Relaxed structures: Pb2SSe

In Pb2SSe, every Pb atom was replaced by Ge, Cd, Sn or Hg. Each began in the structure of Pb2SSe, and the atoms and the lattice relaxed within its symmetry.

Ge2SSe (R-3m), unstable to distortion according to a learned potential, relaxed in PBE (VASP):
{"group": "R-3m", "cell": {"a": 3.925, "c": 19.218}, "sites": [["Ge", "6c", 0, 0, 0.2535], ["S", "3a", 0, 0, 0], ["Se", "3b", 0, 0, 0.5]]}
